Relaxed structures: HfTiV2Si4

In HfTiV2Si4, every V atom was replaced by Nb, Ta or W. Each began in the structure of HfTiV2Si4, and the atoms and the lattice relaxed within its symmetry.

HfTiV2Si4 (Pmmm), unstable to distortion according to a learned potential, relaxed in r2SCAN:
{"group": "Pmmm", "cell": {"a": 3.514, "b": 4.304, "c": 7.562}, "sites": [["Hf", "1d", 0.5, 0, 0.5], ["Si", "2q", 0, 0, 0.2387], ["Si", "2t", 0.5, 0.5, 0.2442], ["Ti", "1b", 0.5, 0, 0], ["V", "1e", 0, 0.5, 0], ["V", "1g", 0, 0.5, 0.5]]}

HfTiV2Si4 (Pmmm), unstable to distortion according to a learned potential, relaxed in PBEsol:
{"group": "Pmmm", "cell": {"a": 3.484, "b": 4.269, "c": 7.569}, "sites": [["Hf", "1d", 0.5, 0, 0.5], ["Si", "2q", 0, 0, 0.2384], ["Si", "2t", 0.5, 0.5, 0.244], ["Ti", "1b", 0.5, 0, 0], ["V", "1e", 0, 0.5, 0], ["V", "1g", 0, 0.5, 0.5]]}

HfTiV2Si4 (Pmmm), unstable to distortion according to a learned potential, relaxed in r2SCAN+SOC:
{"group": "Pmmm", "cell": {"a": 3.512, "b": 4.304, "c": 7.558}, "sites": [["Hf", "1d", 0.5, 0, 0.5], ["Si", "2q", 0, 0, 0.2389], ["Si", "2t", 0.5, 0.5, 0.2443], ["Ti", "1b", 0.5, 0, 0], ["V", "1e", 0, 0.5, 0], ["V", "1g", 0, 0.5, 0.5]]}

HfTiV2Si4 (Pmmm), unstable to distortion according to a learned potential, relaxed in HSE06:
{"group": "Pmmm", "cell": {"a": 3.501, "b": 4.369, "c": 7.494}, "sites": [["Hf", "1d", 0.5, 0, 0.5], ["Si", "2q", 0, 0, 0.2373], ["Si", "2t", 0.5, 0.5, 0.2435], ["Ti", "1b", 0.5, 0, 0], ["V", "1e", 0, 0.5, 0], ["V", "1g", 0, 0.5, 0.5]]}

HfTiNb2Si4 (Pmmm), unstable to distortion according to a learned potential, relaxed in r2SCAN:
{"group": "Pmmm", "cell": {"a": 3.628, "b": 4.62, "c": 7.559}, "sites": [["Hf", "1d", 0.5, 0, 0.5], ["Nb", "1e", 0, 0.5, 0], ["Nb", "1g", 0, 0.5, 0.5], ["Si", "2q", 0, 0, 0.2391], ["Si", "2t", 0.5, 0.5, 0.2469], ["Ti", "1b", 0.5, 0, 0]]}

HfTiNb2Si4 (Pmmm), unstable to distortion according to a learned potential, relaxed in PBEsol:
{"group": "Pmmm", "cell": {"a": 3.603, "b": 4.56, "c": 7.557}, "sites": [["Hf", "1d", 0.5, 0, 0.5], ["Nb", "1e", 0, 0.5, 0], ["Nb", "1g", 0, 0.5, 0.5], ["Si", "2q", 0, 0, 0.2388], ["Si", "2t", 0.5, 0.5, 0.2468], ["Ti", "1b", 0.5, 0, 0]]}

HfTiNb2Si4 (Pmmm), unstable to distortion according to a learned potential, relaxed in r2SCAN+SOC:
{"group": "Pmmm", "cell": {"a": 3.628, "b": 4.616, "c": 7.559}, "sites": [["Hf", "1d", 0.5, 0, 0.5], ["Nb", "1e", 0, 0.5, 0], ["Nb", "1g", 0, 0.5, 0.5], ["Si", "2q", 0, 0, 0.2393], ["Si", "2t", 0.5, 0.5, 0.247], ["Ti", "1b", 0.5, 0, 0]]}

HfTiNb2Si4 (Pmmm), unstable to distortion according to a learned potential, relaxed in HSE06:
{"group": "Pmmm", "cell": {"a": 3.616, "b": 4.634, "c": 7.53}, "sites": [["Hf", "1d", 0.5, 0, 0.5], ["Nb", "1e", 0, 0.5, 0], ["Nb", "1g", 0, 0.5, 0.5], ["Si", "2q", 0, 0, 0.2379], ["Si", "2t", 0.5, 0.5, 0.2466], ["Ti", "1b", 0.5, 0, 0]]}

HfTiTa2Si4 (Pmmm), unstable to distortion according to a learned potential, relaxed in r2SCAN:
{"group": "Pmmm", "cell": {"a": 3.626, "b": 4.618, "c": 7.526}, "sites": [["Hf", "1d", 0.5, 0, 0.5], ["Si", "2q", 0, 0, 0.239], ["Si", "2t", 0.5, 0.5, 0.2472], ["Ta", "1e", 0, 0.5, 0], ["Ta", "1g", 0, 0.5, 0.5], ["Ti", "1b", 0.5, 0, 0]]}

HfTiTa2Si4 (Pmmm), unstable to distortion according to a learned potential, relaxed in r2SCAN+SOC:
{"group": "Pmmm", "cell": {"a": 3.626, "b": 4.614, "c": 7.522}, "sites": [["Hf", "1d", 0.5, 0, 0.5], ["Si", "2q", 0, 0, 0.2392], ["Si", "2t", 0.5, 0.5, 0.2473], ["Ta", "1e", 0, 0.5, 0], ["Ta", "1g", 0, 0.5, 0.5], ["Ti", "1b", 0.5, 0, 0]]}

HfTiTa2Si4 (Pmmm), unstable to distortion according to a learned potential, relaxed in HSE06:
{"group": "Pmmm", "cell": {"a": 3.623, "b": 4.65, "c": 7.492}, "sites": [["Hf", "1d", 0.5, 0, 0.5], ["Si", "2q", 0, 0, 0.238], ["Si", "2t", 0.5, 0.5, 0.247], ["Ta", "1e", 0, 0.5, 0], ["Ta", "1g", 0, 0.5, 0.5], ["Ti", "1b", 0.5, 0, 0]]}

HfTiW2Si4 (Pmmm), unstable to distortion according to a learned potential, relaxed in PBEsol:
{"group": "Pmmm", "cell": {"a": 3.33, "b": 4.511, "c": 7.882}, "sites": [["Hf", "1d", 0.5, 0, 0.5], ["Si", "2q", 0, 0, 0.2382], ["Si", "2t", 0.5, 0.5, 0.2475], ["Ti", "1b", 0.5, 0, 0], ["W", "1e", 0, 0.5, 0], ["W", "1g", 0, 0.5, 0.5]]}

HfTiW2Si4 (Pmmm), unstable to distortion according to a learned potential, relaxed in r2SCAN+SOC:
{"group": "Pmmm", "cell": {"a": 3.373, "b": 4.519, "c": 7.849}, "sites": [["Hf", "1d", 0.5, 0, 0.5], ["Si", "2q", 0, 0, 0.2387], ["Si", "2t", 0.5, 0.5, 0.2473], ["Ti", "1b", 0.5, 0, 0], ["W", "1e", 0, 0.5, 0], ["W", "1g", 0, 0.5, 0.5]]}

HfTiW2Si4 (Pmmm), unstable to distortion according to a learned potential, relaxed in HSE06:
{"group": "Pmmm", "cell": {"a": 3.353, "b": 4.518, "c": 7.882}, "sites": [["Hf", "1d", 0.5, 0, 0.5], ["Si", "2q", 0, 0, 0.2379], ["Si", "2t", 0.5, 0.5, 0.2474], ["Ti", "1b", 0.5, 0, 0], ["W", "1e", 0, 0.5, 0], ["W", "1g", 0, 0.5, 0.5]]}

HfTiTa2Si4 (Pmmm), held on the lattice of HfTiV2Si4, relaxed in r2SCAN:
{"group": "Pmmm", "cell": {"a": 3.514, "b": 4.304, "c": 7.562}, "sites": [["Hf", "1d", 0.5, 0, 0.5], ["Si", "2q", 0, 0, 0.2401], ["Si", "2t", 0.5, 0.5, 0.2463], ["Ta", "1e", 0, 0.5, 0], ["Ta", "1g", 0, 0.5, 0.5], ["Ti", "1b", 0.5, 0, 0]]}

HfTiTa2Si4 (Pmmm), held on the lattice of HfTiV2Si4, relaxed in PBEsol:
{"group": "Pmmm", "cell": {"a": 3.484, "b": 4.269, "c": 7.569}, "sites": [["Hf", "1d", 0.5, 0, 0.5], ["Si", "2q", 0, 0, 0.2399], ["Si", "2t", 0.5, 0.5, 0.2463], ["Ta", "1e", 0, 0.5, 0], ["Ta", "1g", 0, 0.5, 0.5], ["Ti", "1b", 0.5, 0, 0]]}

HfTiTa2Si4 (Pmmm), held on the lattice of HfTiV2Si4, relaxed in r2SCAN+SOC:
{"group": "Pmmm", "cell": {"a": 3.513, "b": 4.304, "c": 7.558}, "sites": [["Hf", "1d", 0.5, 0, 0.5], ["Si", "2q", 0, 0, 0.2403], ["Si", "2t", 0.5, 0.5, 0.2464], ["Ta", "1e", 0, 0.5, 0], ["Ta", "1g", 0, 0.5, 0.5], ["Ti", "1b", 0.5, 0, 0]]}

HfTiTa2Si4 (Pmmm), held on the lattice of HfTiV2Si4, relaxed in HSE06:
{"group": "Pmmm", "cell": {"a": 3.502, "b": 4.369, "c": 7.495}, "sites": [["Hf", "1d", 0.5, 0, 0.5], ["Si", "2q", 0, 0, 0.239], ["Si", "2t", 0.5, 0.5, 0.2465], ["Ta", "1e", 0, 0.5, 0], ["Ta", "1g", 0, 0.5, 0.5], ["Ti", "1b", 0.5, 0, 0]]}
